Relaxed structures: Rb2In2As2O

In Rb2In2As2O, a fraction x of the In atoms was replaced by Ga. Every composition used one cell of 7 atoms with 2 of these sites, and the atoms and the lattice relaxed.

Rb2In2As2O (C2/m), relaxed in r2SCAN (VASP):
{"group": "C2/m", "cell": {"a": 13.075, "b": 4.305, "c": 8.07, "beta": 121.06}, "sites": [["As", "4i", 0.1937, 0, 0.7413], ["In", "4i", 0.1775, 0, 0.068], ["O", "2a", 0, 0, 0], ["Rb", "4i", 0.0537, 0.5, 0.309]]}

Rb2In2As2O (C2/m), relaxed in PBEsol (VASP):
{"group": "C2/m", "cell": {"a": 13.011, "b": 4.276, "c": 7.995, "beta": 121.43}, "sites": [["As", "4i", 0.1904, 0, 0.7359], ["In", "4i", 0.1787, 0, 0.0687], ["O", "2a", 0, 0, 0], ["Rb", "4i", 0.0541, 0.5, 0.3058]]}

Rb2In2As2O (C2/m), relaxed in optB88-vdW (SIESTA):
{"group": "C2/m", "cell": {"a": 13.335, "b": 4.349, "c": 8.01, "beta": 121.69}, "sites": [["As", "4i", 0.1887, 0, 0.7298], ["In", "4i", 0.1795, 0, 0.0715], ["O", "2a", 0, 0, 0], ["Rb", "4i", 0.0528, 0.5, 0.3013]]}

Rb2InGaAs2O (Cm), relaxed in PBEsol (VASP):
{"group": "Cm", "cell": {"a": 12.608, "b": 4.159, "c": 7.984, "beta": 121.17}, "sites": [["As", "2a", 0.1881, 0, 0.7453], ["As", "2a", 0.2976, 0.5, 0.2474], ["Ga", "2a", 0.1741, 0, 0.0618], ["In", "2a", 0.325, 0.5, 0.9362], ["O", "2a", 0.0107, 0, 0.0047], ["Rb", "2a", 0.0575, 0.5, 0.3136], ["Rb", "2a", 0.4469, 0, 0.6911]]}

Rb2InGaAs2O (Cm), relaxed in optB88-vdW (SIESTA):
{"group": "Cm", "cell": {"a": 12.918, "b": 4.239, "c": 7.995, "beta": 121.43}, "sites": [["As", "2a", 0.1866, 0, 0.7393], ["As", "2a", 0.2995, 0.5, 0.2536], ["Ga", "2a", 0.1747, 0, 0.065], ["In", "2a", 0.3237, 0.5, 0.9333], ["O", "2a", 0.0106, 0, 0.0052], ["Rb", "2a", 0.0564, 0.5, 0.3082], ["Rb", "2a", 0.4484, 0, 0.6953]]}

Rb2Ga2As2O (C2/m), relaxed in PBEsol (VASP):
{"group": "C2/m", "cell": {"a": 12.153, "b": 4.042, "c": 7.961, "beta": 120.77}, "sites": [["As", "4i", 0.201, 0, 0.7626], ["Ga", "4i", 0.1709, 0, 0.0579], ["O", "2a", 0, 0, 0], ["Rb", "4i", 0.0559, 0.5, 0.3152]]}

Rb2Ga2As2O (C2/m), relaxed in optB88-vdW (SIESTA):
{"group": "C2/m", "cell": {"a": 12.451, "b": 4.12, "c": 7.962, "beta": 121.05}, "sites": [["As", "4i", 0.1992, 0, 0.7564], ["Ga", "4i", 0.172, 0, 0.0606], ["O", "2a", 0, 0, 0], ["Rb", "4i", 0.0548, 0.5, 0.3112]]}
